Relaxed structures: CuO2

The crystal structure of CuO2 was changed from Cmcm to R-3m, anatase or rutile. The composition was held, and the atoms and the lattice relaxed within each structure's symmetry.

CuO2 (Cmcm), unstable to distortion according to a learned potential, relaxed in r2SCAN+D3(BJ) (VASP):
{"group": "Cmcm", "cell": {"a": 2.946, "b": 9.835, "c": 3.758}, "sites": [["Cu", "4c", 0, 0.157, 0.25], ["O", "4c", 0, 0.206, 0.75], ["O", "4c", 0, 0.473, 0.75]]}

CuO2 (Cmcm), unstable to distortion according to a learned potential, relaxed in rev-vdW-DF2 (VASP):
{"group": "Cmcm", "cell": {"a": 2.969, "b": 9.911, "c": 3.815}, "sites": [["Cu", "4c", 0, 0.1569, 0.25], ["O", "4c", 0, 0.207, 0.75], ["O", "4c", 0, 0.472, 0.75]]}

CuO2 (Cmcm), unstable to distortion according to a learned potential, relaxed in LDA (SIESTA):
{"group": "Cmcm", "cell": {"a": 2.93, "b": 9.603, "c": 3.74}, "sites": [["Cu", "4c", 0, 0.1551, 0.25], ["O", "4c", 0, 0.2052, 0.75], ["O", "4c", 0, 0.4758, 0.75]]}

CuO2 (R-3m), relaxed in r2SCAN+D3(BJ) (VASP):
{"group": "R-3m", "cell": {"a": 2.903, "c": 11.931}, "sites": [["Cu", "3a", 0, 0, 0], ["O", "6c", 0, 0, 0.255]]}

CuO2 (R-3m), relaxed in rev-vdW-DF2 (VASP):
{"group": "R-3m", "cell": {"a": 2.937, "c": 11.989}, "sites": [["Cu", "3a", 0, 0, 0], ["O", "6c", 0, 0, 0.2548]]}

CuO2 (R-3m), relaxed in LDA (SIESTA):
{"group": "R-3m", "cell": {"a": 2.898, "c": 11.345}, "sites": [["Cu", "3a", 0, 0, 0], ["O", "6c", 0, 0, 0.2509]]}

CuO2 (I41/amd), relaxed in r2SCAN+D3(BJ) (VASP):
{"group": "I4_1/amd", "origin": 2, "cell": {"a": 3.741, "c": 8.978}, "sites": [["Cu", "4a", 0, 0.25, 0.875], ["O", "8e", 0, 0.25, 0.0807]]}

CuO2 (I41/amd), relaxed in rev-vdW-DF2 (VASP):
{"group": "I4_1/amd", "origin": 2, "cell": {"a": 3.782, "c": 9.11}, "sites": [["Cu", "4a", 0, 0.25, 0.875], ["O", "8e", 0, 0.25, 0.0797]]}

CuO2 (I41/amd), relaxed in LDA (SIESTA):
{"group": "I4_1/amd", "origin": 2, "cell": {"a": 3.73, "c": 8.936}, "sites": [["Cu", "4a", 0, 0.25, 0.875], ["O", "8e", 0, 0.25, 0.0815]]}

CuO2 (P42/mnm), relaxed in r2SCAN+D3(BJ) (VASP):
{"group": "P4_2/mnm", "cell": {"a": 4.342, "c": 2.946}, "sites": [["Cu", "2a", 0, 0, 0], ["O", "4f", 0.192, 0.808, 0.5]]}

CuO2 (P42/mnm), relaxed in rev-vdW-DF2 (VASP):
{"group": "P4_2/mnm", "cell": {"a": 4.394, "c": 2.982}, "sites": [["Cu", "2a", 0, 0, 0], ["O", "4f", 0.1916, 0.8084, 0.5]]}

CuO2 (P42/mnm), relaxed in LDA (SIESTA):
{"group": "P4_2/mnm", "cell": {"a": 4.301, "c": 2.963}, "sites": [["Cu", "2a", 0, 0, 0], ["O", "4f", 0.1919, 0.8081, 0.5]]}
